PtNi2Al6 (P4/mmm)

This crystal was derived from PtCu2Al6 (P4/mmm; itself made from Al2Cu by substitution) by replacing Cu by Ni.

Method
PBE: plane-wave DFT (VASP), gave the structure
MACE-MPA-0: machine-learned potential, relaxed for itself

Computing times, on virtual CPUs of a shared server
Method | k-points | One run
PBE (VASP) | 8×8×4 | 2.1 min on 1 CPU
MACE-MPA-0 | n/a | under 1 s on 1 CPU
One run is the wall time to compute the 9-atom cell from scratch, at fixed geometry with those k-points, plus any analysis of its bands, orbitals and charges, which differs between methods.

A machine-learned potential finds that this structure, once disturbed, distorts and gains at least 37 meV per atom. The density of states is a broadened average over interpolated bands, and can be 20% or more from the value at the Fermi level itself. The properties listed below are for a state with no moment on Ni.

Structure
The crystal is tetragonal, P4/mmm (No. 123), with a = 4.195 Å, c = 8.273 Å. Its sites are Al 4i (0, 1/2, 0.177), 2e (0, 1/2, 1/2); Ni 2g (0, 0, 0.340); Pt 1a (0, 0, 0).

Properties
Formation energy (eV/atom): PBE gives −0.480, MACE-MPA-0 gives −0.496
Volume per atom (Å³): PBE gives 16.18, MACE-MPA-0 gives 16.09
Bulk modulus (GPa): MACE-MPA-0 gives 123
Density of states at E_F (states/eV per atom): PBE gives 0.46

It has no band gap in PBE.

Stability
At 0 K, MACE-MPA-0 finds it unstable, with imaginary vibration in a supercell of 36 atoms (down to 83i cm⁻¹).